Relaxed structures: PtPdNi2Si2

A uniaxial stress strained PtPdNi2Si2 along [001]. Positive strain is tensile. The atoms and the rest of the lattice relaxed, so that the only stress is the imposed one.

PtPdNi2Si2 (P4mm), relaxed in OFR2 (VASP):
{"group": "P4mm", "cell": {"a": 3.535, "c": 6.01}, "sites": [["Ni", "2c", 0, 0.5, 0.9998], ["Pd", "1a", 0, 0, 0.3641], ["Pt", "1b", 0.5, 0.5, 0.6363], ["Si", "1a", 0, 0, 0.7556], ["Si", "1b", 0.5, 0.5, 0.2423]]}

PtPdNi2Si2 (P4mm), relaxed in LAK (VASP):
{"group": "P4mm", "cell": {"a": 3.587, "c": 6.098}, "sites": [["Ni", "2c", 0, 0.5, 0.9995], ["Pd", "1a", 0, 0, 0.3653], ["Pt", "1b", 0.5, 0.5, 0.6353], ["Si", "1a", 0, 0, 0.756], ["Si", "1b", 0.5, 0.5, 0.2423]]}

PtPdNi2Si2 (P4mm), -1.6% uniaxial strain along [001], relaxed in r2SCAN (our DFT code):
{"group": "P4mm", "cell": {"a": 3.564, "c": 5.924}, "sites": [["Ni", "2c", 0, 0.5, 0.9997], ["Pd", "1a", 0, 0, 0.363], ["Pt", "1b", 0.5, 0.5, 0.6376], ["Si", "1a", 0, 0, 0.7569], ["Si", "1b", 0.5, 0.5, 0.241]]}

PtPdNi2Si2 (P4mm), -1.6% uniaxial strain along [001], relaxed in PBEsol (our DFT code):
{"group": "P4mm", "cell": {"a": 3.546, "c": 5.923}, "sites": [["Ni", "2c", 0, 0.5, 0.9997], ["Pd", "1a", 0, 0, 0.3626], ["Pt", "1b", 0.5, 0.5, 0.6379], ["Si", "1a", 0, 0, 0.7559], ["Si", "1b", 0.5, 0.5, 0.242]]}

PtPdNi2Si2 (P4mm), -1.6% uniaxial strain along [001], relaxed in LDA (VASP):
{"group": "P4mm", "cell": {"a": 3.525, "c": 5.887}, "sites": [["Ni", "2c", 0, 0.5, 0.9999], ["Pd", "1a", 0, 0, 0.3622], ["Pt", "1b", 0.5, 0.5, 0.6381], ["Si", "1a", 0, 0, 0.7567], ["Si", "1b", 0.5, 0.5, 0.2412]]}

PtPdNi2Si2 (P4mm), -1.6% uniaxial strain along [001], relaxed in OFR2 (VASP):
{"group": "P4mm", "cell": {"a": 3.556, "c": 5.914}, "sites": [["Ni", "2c", 0, 0.5, 0.9998], ["Pd", "1a", 0, 0, 0.3626], ["Pt", "1b", 0.5, 0.5, 0.6379], ["Si", "1a", 0, 0, 0.7564], ["Si", "1b", 0.5, 0.5, 0.2414]]}

PtPdNi2Si2 (P4mm), -1.6% uniaxial strain along [001], relaxed in LAK (VASP):
{"group": "P4mm", "cell": {"a": 3.607, "c": 6.001}, "sites": [["Ni", "2c", 0, 0.5, 0.9993], ["Pd", "1a", 0, 0, 0.3643], ["Pt", "1b", 0.5, 0.5, 0.6366], ["Si", "1a", 0, 0, 0.757], ["Si", "1b", 0.5, 0.5, 0.2415]]}

PtPdNi2Si2 (P4mm), -1.6% uniaxial strain along [001], relaxed in HSE06 (our DFT code):
{"group": "P4mm", "cell": {"a": 3.547, "c": 5.921}, "sites": [["Ni", "2c", 0, 0.5, 0.9994], ["Pd", "1a", 0, 0, 0.3652], ["Pt", "1b", 0.5, 0.5, 0.6361], ["Si", "1a", 0, 0, 0.7578], ["Si", "1b", 0.5, 0.5, 0.2399]]}

PtPdNi2Si2 (P4mm), -0.8% uniaxial strain along [001], relaxed in r2SCAN (our DFT code):
{"group": "P4mm", "cell": {"a": 3.553, "c": 5.972}, "sites": [["Ni", "2c", 0, 0.5, 0.9997], ["Pd", "1a", 0, 0, 0.3637], ["Pt", "1b", 0.5, 0.5, 0.6369], ["Si", "1a", 0, 0, 0.7564], ["Si", "1b", 0.5, 0.5, 0.2415]]}

PtPdNi2Si2 (P4mm), -0.8% uniaxial strain along [001], relaxed in PBEsol (our DFT code):
{"group": "P4mm", "cell": {"a": 3.535, "c": 5.972}, "sites": [["Ni", "2c", 0, 0.5, 0.9997], ["Pd", "1a", 0, 0, 0.3633], ["Pt", "1b", 0.5, 0.5, 0.6371], ["Si", "1a", 0, 0, 0.7555], ["Si", "1b", 0.5, 0.5, 0.2424]]}

PtPdNi2Si2 (P4mm), -0.8% uniaxial strain along [001], relaxed in LDA (VASP):
{"group": "P4mm", "cell": {"a": 3.515, "c": 5.935}, "sites": [["Ni", "2c", 0, 0.5, 0.9999], ["Pd", "1a", 0, 0, 0.3629], ["Pt", "1b", 0.5, 0.5, 0.6373], ["Si", "1a", 0, 0, 0.7562], ["Si", "1b", 0.5, 0.5, 0.2416]]}

PtPdNi2Si2 (P4mm), -0.8% uniaxial strain along [001], relaxed in OFR2 (VASP):
{"group": "P4mm", "cell": {"a": 3.546, "c": 5.962}, "sites": [["Ni", "2c", 0, 0.5, 0.9998], ["Pd", "1a", 0, 0, 0.3634], ["Pt", "1b", 0.5, 0.5, 0.6371], ["Si", "1a", 0, 0, 0.756], ["Si", "1b", 0.5, 0.5, 0.2419]]}

PtPdNi2Si2 (P4mm), -0.8% uniaxial strain along [001], relaxed in LAK (VASP):
{"group": "P4mm", "cell": {"a": 3.597, "c": 6.049}, "sites": [["Ni", "2c", 0, 0.5, 0.9994], ["Pd", "1a", 0, 0, 0.3648], ["Pt", "1b", 0.5, 0.5, 0.636], ["Si", "1a", 0, 0, 0.7565], ["Si", "1b", 0.5, 0.5, 0.242]]}

PtPdNi2Si2 (P4mm), -0.8% uniaxial strain along [001], relaxed in HSE06 (our DFT code):
{"group": "P4mm", "cell": {"a": 3.537, "c": 5.969}, "sites": [["Ni", "2c", 0, 0.5, 0.9995], ["Pd", "1a", 0, 0, 0.3657], ["Pt", "1b", 0.5, 0.5, 0.6355], ["Si", "1a", 0, 0, 0.7573], ["Si", "1b", 0.5, 0.5, 0.2405]]}

PtPdNi2Si2 (P4mm), +0.8% uniaxial strain along [001], relaxed in r2SCAN (our DFT code):
{"group": "P4mm", "cell": {"a": 3.533, "c": 6.068}, "sites": [["Ni", "2c", 0, 0.5, 0.9998], ["Pd", "1a", 0, 0, 0.365], ["Pt", "1b", 0.5, 0.5, 0.6355], ["Si", "1a", 0, 0, 0.7557], ["Si", "1b", 0.5, 0.5, 0.2422]]}

PtPdNi2Si2 (P4mm), +0.8% uniaxial strain along [001], relaxed in PBEsol (our DFT code):
{"group": "P4mm", "cell": {"a": 3.515, "c": 6.068}, "sites": [["Ni", "2c", 0, 0.5, 0.9998], ["Pd", "1a", 0, 0, 0.3647], ["Pt", "1b", 0.5, 0.5, 0.6356], ["Si", "1a", 0, 0, 0.7548], ["Si", "1b", 0.5, 0.5, 0.2431]]}

PtPdNi2Si2 (P4mm), +0.8% uniaxial strain along [001], relaxed in LDA (VASP):
{"group": "P4mm", "cell": {"a": 3.495, "c": 6.031}, "sites": [["Ni", "2c", 0, 0.5, 0], ["Pd", "1a", 0, 0, 0.3643], ["Pt", "1b", 0.5, 0.5, 0.6358], ["Si", "1a", 0, 0, 0.7555], ["Si", "1b", 0.5, 0.5, 0.2424]]}

PtPdNi2Si2 (P4mm), +0.8% uniaxial strain along [001], relaxed in OFR2 (VASP):
{"group": "P4mm", "cell": {"a": 3.525, "c": 6.059}, "sites": [["Ni", "2c", 0, 0.5, 0.9998], ["Pd", "1a", 0, 0, 0.3648], ["Pt", "1b", 0.5, 0.5, 0.6355], ["Si", "1a", 0, 0, 0.7553], ["Si", "1b", 0.5, 0.5, 0.2426]]}

PtPdNi2Si2 (P4mm), +0.8% uniaxial strain along [001], relaxed in LAK (VASP):
{"group": "P4mm", "cell": {"a": 3.577, "c": 6.147}, "sites": [["Ni", "2c", 0, 0.5, 0.9996], ["Pd", "1a", 0, 0, 0.3657], ["Pt", "1b", 0.5, 0.5, 0.6348], ["Si", "1a", 0, 0, 0.7556], ["Si", "1b", 0.5, 0.5, 0.2426]]}

PtPdNi2Si2 (P4mm), +0.8% uniaxial strain along [001], relaxed in HSE06 (our DFT code):
{"group": "P4mm", "cell": {"a": 3.518, "c": 6.065}, "sites": [["Ni", "2c", 0, 0.5, 0.9995], ["Pd", "1a", 0, 0, 0.3666], ["Pt", "1b", 0.5, 0.5, 0.6345], ["Si", "1a", 0, 0, 0.7564], ["Si", "1b", 0.5, 0.5, 0.2413]]}

PtPdNi2Si2 (P4mm), +1.6% uniaxial strain along [001], relaxed in r2SCAN (our DFT code):
{"group": "P4mm", "cell": {"a": 3.523, "c": 6.117}, "sites": [["Ni", "2c", 0, 0.5, 0.9998], ["Pd", "1a", 0, 0, 0.3656], ["Pt", "1b", 0.5, 0.5, 0.6348], ["Si", "1a", 0, 0, 0.7554], ["Si", "1b", 0.5, 0.5, 0.2425]]}

PtPdNi2Si2 (P4mm), +1.6% uniaxial strain along [001], relaxed in PBEsol (our DFT code):
{"group": "P4mm", "cell": {"a": 3.506, "c": 6.116}, "sites": [["Ni", "2c", 0, 0.5, 0.9999], ["Pd", "1a", 0, 0, 0.3653], ["Pt", "1b", 0.5, 0.5, 0.6349], ["Si", "1a", 0, 0, 0.7545], ["Si", "1b", 0.5, 0.5, 0.2434]]}

PtPdNi2Si2 (P4mm), +1.6% uniaxial strain along [001], relaxed in LDA (VASP):
{"group": "P4mm", "cell": {"a": 3.485, "c": 6.079}, "sites": [["Ni", "2c", 0, 0.5, 0], ["Pd", "1a", 0, 0, 0.3649], ["Pt", "1b", 0.5, 0.5, 0.635], ["Si", "1a", 0, 0, 0.7552], ["Si", "1b", 0.5, 0.5, 0.2427]]}

PtPdNi2Si2 (P4mm), +1.6% uniaxial strain along [001], relaxed in OFR2 (VASP):
{"group": "P4mm", "cell": {"a": 3.515, "c": 6.107}, "sites": [["Ni", "2c", 0, 0.5, 0.9999], ["Pd", "1a", 0, 0, 0.3654], ["Pt", "1b", 0.5, 0.5, 0.6348], ["Si", "1a", 0, 0, 0.755], ["Si", "1b", 0.5, 0.5, 0.2429]]}

PtPdNi2Si2 (P4mm), +1.6% uniaxial strain along [001], relaxed in LAK (VASP):
{"group": "P4mm", "cell": {"a": 3.568, "c": 6.196}, "sites": [["Ni", "2c", 0, 0.5, 0.9996], ["Pd", "1a", 0, 0, 0.3662], ["Pt", "1b", 0.5, 0.5, 0.6343], ["Si", "1a", 0, 0, 0.7552], ["Si", "1b", 0.5, 0.5, 0.2429]]}

PtPdNi2Si2 (P4mm), +1.6% uniaxial strain along [001], relaxed in HSE06 (our DFT code):
{"group": "P4mm", "cell": {"a": 3.508, "c": 6.114}, "sites": [["Ni", "2c", 0, 0.5, 0.9996], ["Pd", "1a", 0, 0, 0.367], ["Pt", "1b", 0.5, 0.5, 0.634], ["Si", "1a", 0, 0, 0.7561], ["Si", "1b", 0.5, 0.5, 0.2417]]}

PtPdNi2Si2 (P4mm), +1.6% uniaxial strain along [001], other dimensions held, relaxed in r2SCAN (our DFT code):
{"group": "P4mm", "cell": {"a": 3.543, "c": 6.117}, "sites": [["Ni", "2c", 0, 0.5, 0.9997], ["Pd", "1a", 0, 0, 0.3656], ["Pt", "1b", 0.5, 0.5, 0.635], ["Si", "1a", 0, 0, 0.7556], ["Si", "1b", 0.5, 0.5, 0.2423]]}

PtPdNi2Si2 (P4mm), +1.6% uniaxial strain along [001], other dimensions held, relaxed in PBEsol (our DFT code):
{"group": "P4mm", "cell": {"a": 3.525, "c": 6.116}, "sites": [["Ni", "2c", 0, 0.5, 0.9998], ["Pd", "1a", 0, 0, 0.3652], ["Pt", "1b", 0.5, 0.5, 0.6351], ["Si", "1a", 0, 0, 0.7548], ["Si", "1b", 0.5, 0.5, 0.2432]]}

PtPdNi2Si2 (P4mm), +1.6% uniaxial strain along [001], other dimensions held, relaxed in LDA (VASP):
{"group": "P4mm", "cell": {"a": 3.505, "c": 6.079}, "sites": [["Ni", "2c", 0, 0.5, 0.9999], ["Pd", "1a", 0, 0, 0.3648], ["Pt", "1b", 0.5, 0.5, 0.6353], ["Si", "1a", 0, 0, 0.7555], ["Si", "1b", 0.5, 0.5, 0.2425]]}

PtPdNi2Si2 (P4mm), +1.6% uniaxial strain along [001], other dimensions held, relaxed in OFR2 (VASP):
{"group": "P4mm", "cell": {"a": 3.535, "c": 6.107}, "sites": [["Ni", "2c", 0, 0.5, 0.9998], ["Pd", "1a", 0, 0, 0.3654], ["Pt", "1b", 0.5, 0.5, 0.635], ["Si", "1a", 0, 0, 0.7552], ["Si", "1b", 0.5, 0.5, 0.2427]]}

PtPdNi2Si2 (P4mm), +1.6% uniaxial strain along [001], other dimensions held, relaxed in LAK (VASP):
{"group": "P4mm", "cell": {"a": 3.587, "c": 6.196}, "sites": [["Ni", "2c", 0, 0.5, 0.9996], ["Pd", "1a", 0, 0, 0.3663], ["Pt", "1b", 0.5, 0.5, 0.6342], ["Si", "1a", 0, 0, 0.7556], ["Si", "1b", 0.5, 0.5, 0.2427]]}

PtPdNi2Si2 (P4mm), +1.6% uniaxial strain along [001], other dimensions held, relaxed in HSE06 (our DFT code):
{"group": "P4mm", "cell": {"a": 3.527, "c": 6.114}, "sites": [["Ni", "2c", 0, 0.5, 0.9995], ["Pd", "1a", 0, 0, 0.367], ["Pt", "1b", 0.5, 0.5, 0.6341], ["Si", "1a", 0, 0, 0.7563], ["Si", "1b", 0.5, 0.5, 0.2414]]}
